Relaxed structures: Cd5SeTe4

Films of Cd5SeTe4 with (11-20) faces were cut to different thicknesses. Each has the bulk's composition, and bare surfaces. Indices refer to the conventional cell of the ordered crystal (R3m). On the cubic axes of the simpler crystal in which Se and Te aren't told apart, (11-20) is of the type {110}. The in-plane lattice was held at the bulk's, and all atoms relaxed.

The (11-20) surface of Cd5SeTe4 (R3m), 4.6 Å film, relaxed in PBE:
20
Lattice="19.0372 0 0 -1.1231 7.9297 0 0 0 15.3119" pbc="T T F"
Te 12.518 0.321 6.221
Te 4.623 1.778 6.204
Te 8.001 5.016 6.204
Te 0.127 6.466 6.198
Se 15.857 3.385 6.498
Cd 15.015 1.019 7.313
Cd 7.112 2.563 7.276
Cd 10.494 5.794 7.268
Cd 2.61 7.255 7.278
Cd 18.252 4.07 7.358
Cd 18.814 0.105 7.954
Cd 11.055 1.829 8.044
Cd 3.172 3.29 8.034
Cd 14.454 4.984 7.999
Cd 6.55 6.528 8.036
Se 15.296 7.35 8.814
Te 8.562 1.051 9.108
Te 0.689 2.501 9.114
Te 11.957 4.285 9.091
Te 4.062 5.742 9.108

The (11-20) surface of Cd5SeTe4 (R3m), 6.9 Å film, relaxed in PBE:
30
Lattice="19.0372 0 0 -1.1231 7.9297 0 0 0 17.6239" pbc="T T F"
Te 12.443 0.446 6.29
Te 4.456 1.971 6.272
Te 7.846 5.185 6.274
Te -0.115 6.713 6.279
Se 15.707 3.493 6.523
Cd 10.495 5.785 6.948
Cd 7.104 2.571 6.954
Cd 18.203 4.115 6.996
Cd 2.538 7.303 6.957
Cd 15.072 1.002 7.087
Te 8.587 1.053 8.812
Cd 11.474 1.398 8.812
Te 0.663 2.57 8.812
Cd 3.544 2.928 8.812
Te 11.954 4.254 8.812
Cd 14.82 4.605 8.812
Te 4.03 5.784 8.812
Cd 6.92 6.136 8.812
Se 15.25 7.36 8.812
Cd -1.069 7.669 8.812
Cd 15.072 1.002 10.537
Cd 18.203 4.115 10.628
Cd 7.104 2.571 10.67
Cd 10.495 5.785 10.676
Cd 2.538 7.303 10.667
Se 15.707 3.493 11.101
Te 12.443 0.446 11.334
Te -0.115 6.713 11.344
Te 4.456 1.971 11.351
Te 7.846 5.185 11.35

The (11-20) surface of Cd5SeTe4 (R3m), 9.2 Å film, relaxed in PBE:
40
Lattice="19.0372 0 0 -1.1231 7.9297 0 0 0 19.9358" pbc="T T F"
Te 12.475 0.431 6.227
Te 4.451 1.96 6.197
Te 7.887 5.167 6.193
Te -0.099 6.681 6.199
Se 15.704 3.486 6.57
Cd 7.042 2.627 7.045
Cd 18.171 4.163 7.141
Cd 10.475 5.832 7.062
Cd 2.494 7.346 7.054
Cd 15.015 1.034 7.266
Cd 11.342 1.514 8.578
Cd 3.436 3.028 8.609
Cd 6.833 6.243 8.585
Cd 17.887 7.763 8.594
Cd 14.754 4.699 8.726
Te 8.508 1.118 8.901
Te 0.603 2.614 8.943
Te 11.909 4.311 8.931
Te 3.993 5.837 8.889
Se 15.22 7.408 8.941
Te 12.471 0.347 11.005
Te 4.554 1.872 11.047
Se 15.781 3.443 10.995
Te 7.946 5.083 11.035
Te 0.041 6.579 10.993
Cd 15.315 0.734 11.21
Cd 18.448 3.798 11.342
Cd 2.874 6.992 11.326
Cd 7.395 2.278 11.351
Cd 10.78 5.479 11.358
Cd 14.453 4.999 12.669
Cd 18.733 0.198 12.795
Cd 11.036 1.867 12.874
Cd 3.056 3.381 12.882
Cd 6.481 6.592 12.89
Se 15.142 7.451 13.365
Te 8.449 1.202 13.743
Te 0.463 2.716 13.737
Te 11.914 4.395 13.709
Te 3.889 5.925 13.739
